Relaxed structures: NbAl5

In NbAl5, one Nb atom in 6 was replaced by Zr or W. All runs used one cell of 36 atoms, in which the atoms and the lattice relaxed.

NbAl5 (C2/c), relaxed in r2SCAN (VASP):
{"group": "C2/c", "cell": {"a": 8.665, "b": 5.0, "c": 9.315, "beta": 108.01}, "sites": [["Al", "4e", 0, 0.0903, 0.25], ["Al", "8f", 0.0802, 0.2501, 0.9909], ["Al", "8f", 0.1701, 0.4197, 0.75], ["Nb", "4d", 0.25, 0.25, 0.5]]}

NbAl5 (C2/c), relaxed in PBEsol (VASP):
{"group": "C2/c", "cell": {"a": 8.684, "b": 5.012, "c": 9.307, "beta": 108.07}, "sites": [["Al", "4e", 0, 0.0929, 0.25], ["Al", "8f", 0.0799, 0.2501, 0.99], ["Al", "8f", 0.1715, 0.4211, 0.75], ["Nb", "4d", 0.25, 0.25, 0.5]]}

Zr substituting for Nb in NbAl5 (C2/c), 1 in 6, relaxed in r2SCAN (VASP):
{"group": "P-1", "cell": {"a": 8.698, "b": 8.699, "c": 9.353, "alpha": 98.89, "beta": 98.86, "gamma": 119.91}, "sites": [["Al", "2i", 0.0035, 0.3428, 0.0096], ["Al", "2i", 0.1344, 0.361, 0.7517], ["Al", "2i", 0.1393, 0.0249, 0.7473], ["Al", "2i", 0.1433, 0.6998, 0.7517], ["Al", "2i", 0.1627, 0.497, 0.4927], ["Al", "2i", 0.1691, 0.1701, 0.5077], ["Al", "2i", 0.1922, 0.9688, 0.2524], ["Al", "2i", 0.1987, 0.3074, 0.2528], ["Al", "2i", 0.2, 0.6448, 0.2525], ["Al", "2i", 0.336, 0.336, 0.9908], ["Al", "2i", 0.3427, 0.0037, 0.0098], ["Al", "2i", 0.4702, 0.032, 0.7478], ["Al", "2i", 0.4721, 0.6899, 0.7516], ["Al", "2i", 0.4767, 0.3623, 0.7479], ["Al", "2i", 0.4973, 0.1645, 0.4899], ["Nb", "1h", 0.5, 0.5, 0.5], ["Nb", "2i", 0.1675, 0.8327, 0.5], ["Nb", "2i", 0.3338, 0.667, 0.0008], ["Zr", "1a", 0, 0, 0]]}

Zr substituting for Nb in NbAl5 (C2/c), 1 in 6, relaxed in PBEsol (VASP):
{"group": "P-1", "cell": {"a": 8.717, "b": 8.718, "c": 9.346, "alpha": 98.92, "beta": 98.89, "gamma": 119.93}, "sites": [["Al", "2i", 0.0038, 0.3428, 0.0105], ["Al", "2i", 0.1335, 0.3621, 0.7517], ["Al", "2i", 0.1381, 0.023, 0.7473], ["Al", "2i", 0.1454, 0.7006, 0.7517], ["Al", "2i", 0.1624, 0.4968, 0.4917], ["Al", "2i", 0.1695, 0.1706, 0.5087], ["Al", "2i", 0.1905, 0.9684, 0.2525], ["Al", "2i", 0.1993, 0.3063, 0.2528], ["Al", "2i", 0.2007, 0.6467, 0.2524], ["Al", "2i", 0.3354, 0.3354, 0.9899], ["Al", "2i", 0.3426, 0.0039, 0.0107], ["Al", "2i", 0.4692, 0.0328, 0.7478], ["Al", "2i", 0.471, 0.6878, 0.7515], ["Al", "2i", 0.4788, 0.3632, 0.7479], ["Al", "2i", 0.4972, 0.1643, 0.4891], ["Nb", "1h", 0.5, 0.5, 0.5], ["Nb", "2i", 0.1673, 0.8326, 0.5], ["Nb", "2i", 0.3337, 0.667, 0.0007], ["Zr", "1a", 0, 0, 0]]}

W substituting for Nb in NbAl5 (C2/c), 1 in 6, relaxed in r2SCAN (VASP):
{"group": "P-1", "cell": {"a": 8.627, "b": 8.632, "c": 9.291, "alpha": 81.1, "beta": 71.96, "gamma": 60.02}, "sites": [["Al", "2i", 0.0026, 0.3308, 0.9917], ["Al", "2i", 0.1352, 0.8878, 0.2485], ["Al", "2i", 0.1378, 0.2275, 0.2514], ["Al", "2i", 0.1442, 0.551, 0.2511], ["Al", "2i", 0.1641, 0.3329, 0.5099], ["Al", "2i", 0.1701, 0.9993, 0.4908], ["Al", "2i", 0.189, 0.7816, 0.7514], ["Al", "2i", 0.1952, 0.4478, 0.7514], ["Al", "2i", 0.1955, 0.1056, 0.7518], ["Al", "2i", 0.3279, 0.0002, 0.0086], ["Al", "2i", 0.3339, 0.6693, 0.9915], ["Al", "2i", 0.4675, 0.2213, 0.2513], ["Al", "2i", 0.4697, 0.5597, 0.249], ["Al", "2i", 0.4769, 0.8872, 0.2491], ["Al", "2i", 0.4971, 0.6663, 0.5079], ["Nb", "1f", 0.5, 0, 0.5], ["Nb", "2i", 0.1662, 0.6673, 0.5], ["Nb", "2i", 0.3332, 0.3333, 0.0003], ["W", "1a", 0, 0, 0]]}

W substituting for Nb in NbAl5 (C2/c), 1 in 6, relaxed in PBEsol (VASP):
{"group": "P-1", "cell": {"a": 8.648, "b": 8.653, "c": 9.284, "alpha": 81.07, "beta": 71.91, "gamma": 60.02}, "sites": [["Al", "2i", 0.0029, 0.331, 0.9908], ["Al", "2i", 0.1346, 0.8867, 0.2486], ["Al", "2i", 0.1368, 0.2291, 0.2512], ["Al", "2i", 0.1458, 0.5504, 0.251], ["Al", "2i", 0.1638, 0.3329, 0.5105], ["Al", "2i", 0.1703, 0.9993, 0.4901], ["Al", "2i", 0.1873, 0.7822, 0.7513], ["Al", "2i", 0.1961, 0.4486, 0.7513], ["Al", "2i", 0.1966, 0.1038, 0.7517], ["Al", "2i", 0.3279, 0.0002, 0.0095], ["Al", "2i", 0.3344, 0.6691, 0.9907], ["Al", "2i", 0.467, 0.2203, 0.2511], ["Al", "2i", 0.4689, 0.5614, 0.2491], ["Al", "2i", 0.4786, 0.8863, 0.2492], ["Al", "2i", 0.4967, 0.6663, 0.5088], ["Nb", "1f", 0.5, 0, 0.5], ["Nb", "2i", 0.1663, 0.6674, 0.5], ["Nb", "2i", 0.3332, 0.3333, 0.0002], ["W", "1a", 0, 0, 0]]}
